Relaxed structures from a DFT study of Au on Ga's site in Ga2O3 (C2/m)

They can include metastable forms and reference structures, such as a clean host or a free molecule. Learned potentials proposed many of the starting structures, and made any amorphous part.

A periodic cell (AuGa31O48, charge -1, net moment 1 μB), relaxed in DD-RSH-CAM:
80
Lattice="7.5168 1.5199 -5.6385 -6.1282 7.5993 -0.0024 4.7396 7.5993 5.6432" pbc="T T T"
O 3.395 6.022 -5.297
Ga 5.332 3.001 -4.617
Ga 5.292 6.015 -4.564
O 7.247 3.043 -4.264
O 1.122 7.598 -4.269
Ga 8.212 4.565 -3.956
Ga 2.117 6.091 -3.956
Ga 2.089 9.121 -3.974
O 5.035 1.497 -3.461
O 4.995 4.45 -3.436
O 4.696 7.167 -3.234
O 2.4 3.089 -2.234
O 2.367 6.083 -2.154
O 2.499 9.117 -2.188
O 2.527 12.17 -2.182
O 8.68 7.581 -2.15
Ga 5.437 4.567 -1.668
Ga -0.694 9.176 -1.682
Ga 5.427 10.642 -1.661
Ga -0.704 6.086 -1.646
Ga 5.395 7.534 -1.635
O 6.377 9.085 -1.423
O 0.325 10.667 -1.372
O 6.414 12.152 -1.355
O 0.242 4.562 -1.322
O 6.441 6.058 -1.302
O 0.222 7.632 -1.301
Ga 2.199 1.557 -1.068
Ga 2.157 4.565 -1.023
Ga 8.331 6.073 -1.008
Ga 2.163 7.609 -1.015
Ga 8.307 9.113 -1.038
Ga 2.211 10.649 -1.036
O -2.097 9.471 -0.565
O 4.08 4.643 -0.388
O -2.079 5.913 -0.405
O 10.226 9.108 -0.365
O 4.094 10.641 -0.355
O 4.102 13.676 -0.36
O 4.062 7.611 -0.327
O -4.185 7.614 0.289
O 1.999 3.105 0.367
O 2.04 6.085 0.394
O 8.18 7.6 0.382
O 2.058 9.146 0.376
O 8.15 10.599 0.361
O 2.062 12.167 0.392
Ga 3.933 6.105 1.035
Ga 3.939 9.123 1.045
Ga -2.198 10.685 0.985
Ga 3.958 15.187 1.037
Au -2.179 7.582 1.075
Ga 3.946 12.167 1.054
O 5.847 9.115 1.343
O 5.843 12.184 1.349
O -0.303 4.566 1.434
O 5.849 6.099 1.378
O -0.272 10.645 1.353
O -0.133 7.599 1.485
Ga 6.795 10.655 1.635
Ga 0.745 6.047 1.711
Ga 6.837 7.608 1.667
Ga 0.741 9.156 1.688
Ga 0.686 12.17 1.653
O 3.635 4.596 2.188
O 3.613 7.615 2.216
O 3.633 10.644 2.21
O 3.633 13.684 2.21
O -2.599 9.319 2.252
O 1.103 12.148 3.427
O 1.143 15.205 3.436
O 1.141 9.134 3.472
Ga 4.057 7.596 3.989
Ga 4.037 10.64 3.997
Ga -2.078 12.147 3.966
O 5.017 9.123 4.268
O -1.106 13.668 4.262
Ga 0.796 10.642 4.616
Ga 0.803 13.669 4.596
O 2.691 10.599 5.29

A periodic cell (AuGa31O48, charge -2), relaxed in DD-RSH-CAM:
80
Lattice="7.5168 1.5199 -5.6385 -6.1282 7.5993 -0.0024 4.7396 7.5993 5.6432" pbc="T T T"
O 3.404 6.01 -5.286
Ga 5.361 6.035 -4.668
Ga 5.352 3.013 -4.603
O 7.257 3.058 -4.281
O 1.112 7.567 -4.29
Ga 8.252 4.568 -3.971
Ga 2.099 6.057 -3.982
Ga 2.071 9.111 -4.021
Au 4.833 9.118 -3.706
O 5.039 4.491 -3.462
O 5.067 1.503 -3.443
O 4.837 7.134 -3.25
O 2.472 3.058 -2.236
O 2.423 6.075 -2.19
O 8.685 7.581 -2.17
O 2.355 9.106 -2.186
O 2.466 12.166 -2.179
Ga 5.451 4.581 -1.695
Ga -0.744 6.07 -1.636
Ga 5.464 7.577 -1.592
Ga -0.714 9.142 -1.635
Ga 5.457 10.655 -1.618
O 0.269 4.561 -1.375
O 6.453 6.068 -1.296
O 0.22 7.595 -1.332
O 6.454 9.117 -1.29
O 0.28 10.662 -1.341
O 6.439 12.164 -1.33
Ga 2.221 1.501 -1.051
Ga 2.171 4.552 -1.052
Ga 8.369 9.124 -1.051
Ga 8.348 6.077 -1.024
Ga 2.136 7.591 -1.025
Ga 2.178 10.64 -1.036
O -2.098 5.845 -0.451
O -2.095 9.356 -0.472
O 4.091 4.632 -0.414
O 4.074 7.627 -0.359
O 10.255 9.104 -0.371
O 4.085 10.632 -0.362
O 4.109 13.647 -0.388
O -4.371 7.594 0.113
O 2.007 3.109 0.331
O 2.051 6.098 0.358
O 8.212 7.591 0.377
O 2.055 9.149 0.374
O 8.192 10.605 0.381
O 2.056 12.159 0.384
Ga -2.173 10.689 0.938
Ga 3.931 6.116 1.021
Ga 3.925 9.126 1.041
Ga 3.941 12.158 1.038
Ga 3.959 15.181 1.051
O 5.854 6.1 1.344
O 5.843 12.142 1.35
O -0.253 4.567 1.389
O 5.845 9.11 1.353
O -0.274 10.644 1.366
O -0.159 7.609 1.456
Ga 6.846 7.603 1.644
Ga 6.825 10.628 1.642
Ga 0.684 12.167 1.649
Ga 0.722 6.098 1.676
Ga 0.714 9.123 1.679
O 3.631 4.625 2.15
O 3.623 7.618 2.203
O 3.617 10.647 2.19
O 3.644 13.669 2.195
O -2.702 9.587 2.362
O 1.099 12.145 3.413
O 1.202 15.197 3.383
O 1.158 9.147 3.469
Ga -2.079 12.13 3.92
Ga 4.1 7.589 3.98
Ga 4.046 10.644 3.968
O 5.028 9.139 4.196
O -1.103 13.639 4.195
Ga 0.817 10.654 4.61
Ga 0.828 13.691 4.601
O 2.714 10.59 5.265

A periodic cell (AuGa31O48, net moment 2 μB), relaxed in DD-RSH-CAM:
80
Lattice="7.5168 1.5199 -5.6385 -6.1282 7.5993 -0.0024 4.7396 7.5993 5.6432" pbc="T T T"
O 3.409 6.059 -5.272
Ga 5.313 3.024 -4.6
Ga 5.323 6.027 -4.602
O 7.221 3.046 -4.264
O 1.086 7.586 -4.262
Ga 8.213 4.555 -3.966
Ga 2.078 6.075 -3.973
Ga 2.037 9.114 -3.965
O 5.009 1.51 -3.441
O 4.997 4.527 -3.432
O 4.927 7.444 -3.37
O 2.483 3.054 -2.207
O 2.469 6.082 -2.186
O 8.666 7.583 -2.16
O 2.493 9.11 -2.195
O 2.503 12.157 -2.187
Ga 5.44 4.557 -1.659
Ga -0.692 6.07 -1.673
Ga -0.691 9.134 -1.671
Ga 5.437 7.58 -1.624
Ga 5.436 10.653 -1.63
O 0.273 4.554 -1.361
O 6.403 9.117 -1.391
O 0.293 10.641 -1.364
O 6.419 6.068 -1.333
O 0.247 7.601 -1.322
O 6.409 12.169 -1.344
Ga 2.161 1.542 -1.058
Ga 2.182 4.563 -1.034
Ga 8.322 6.069 -1.018
Ga 2.179 7.598 -1.026
Ga 8.319 9.118 -1.035
Ga 2.199 10.638 -1.036
O 4.087 4.58 -0.373
O -2.072 5.95 -0.422
O 4.08 7.603 -0.353
O 10.212 9.115 -0.357
O -2.072 9.25 -0.424
O 4.085 10.639 -0.353
O 4.082 13.67 -0.36
O -4.209 7.598 0.308
O 2.02 3.061 0.364
O 2.053 6.075 0.372
O 8.166 7.601 0.381
O 2.055 9.134 0.369
O 8.158 10.627 0.378
O 2.041 12.159 0.38
Ga 3.938 6.1 1.039
Au -2.197 7.598 1.018
Ga 3.935 9.125 1.047
Ga -2.2 10.691 1.026
Ga 3.927 12.158 1.048
Ga 3.926 15.19 1.038
O -0.28 4.561 1.389
O 5.843 6.09 1.377
O 5.842 9.117 1.363
O -0.283 10.637 1.369
O 5.832 12.159 1.373
O -0.147 7.6 1.46
Ga 0.75 6.047 1.697
Ga 6.827 7.604 1.673
Ga 0.748 9.154 1.692
Ga 6.809 10.643 1.661
Ga 0.683 12.163 1.657
O 3.613 4.591 2.198
O 3.602 7.61 2.204
O 3.605 10.642 2.206
O 3.608 13.677 2.2
O -2.591 9.272 2.263
O 1.097 12.149 3.435
O 1.123 15.202 3.448
O 1.144 9.136 3.475
Ga 4.031 7.599 3.982
Ga 4.027 10.643 3.985
Ga -2.098 12.155 3.976
O 5.001 9.124 4.264
O -1.127 13.676 4.267
Ga 0.794 10.644 4.619
Ga 0.774 13.66 4.582
O 2.691 10.624 5.286
